Relaxed structures: MnRu2Al

Biaxial strain was applied to MnRu2Al in the (001) plane. Positive strain is tensile. The atoms and the rest of the lattice relaxed, so that the only stress is the imposed one.

MnRu2Al (I4/mmm), -1% biaxial strain in the (001) plane, spin-polarized, relaxed in PBEsol (VASP):
{"group": "I4/mmm", "cell": {"a": 4.134, "c": 5.947}, "sites": [["Al", "2a", 0, 0, 0], ["Mn", "2b", 0, 0, 0.5], ["Ru", "4d", 0, 0.5, 0.25]]}

MnRu2Al (I4/mmm), -2% biaxial strain in the (001) plane, spin-polarized, relaxed in PBEsol (VASP):
{"group": "I4/mmm", "cell": {"a": 4.092, "c": 6.006}, "sites": [["Al", "2a", 0, 0, 0], ["Mn", "2b", 0, 0, 0.5], ["Ru", "4d", 0, 0.5, 0.25]]}

MnRu2Al (I4/mmm), -3% biaxial strain in the (001) plane, spin-polarized, relaxed in PBEsol (VASP):
{"group": "I4/mmm", "cell": {"a": 4.05, "c": 6.074}, "sites": [["Al", "2a", 0, 0, 0], ["Mn", "2b", 0, 0, 0.5], ["Ru", "4d", 0, 0.5, 0.25]]}

MnRu2Al (I4/mmm), -3% biaxial strain in the (001) plane, other dimensions held, spin-polarized, relaxed in PBEsol (VASP):
{"group": "I4/mmm", "cell": {"a": 4.05, "c": 5.894}, "sites": [["Al", "2a", 0, 0, 0], ["Mn", "2b", 0, 0, 0.5], ["Ru", "4d", 0, 0.5, 0.25]]}
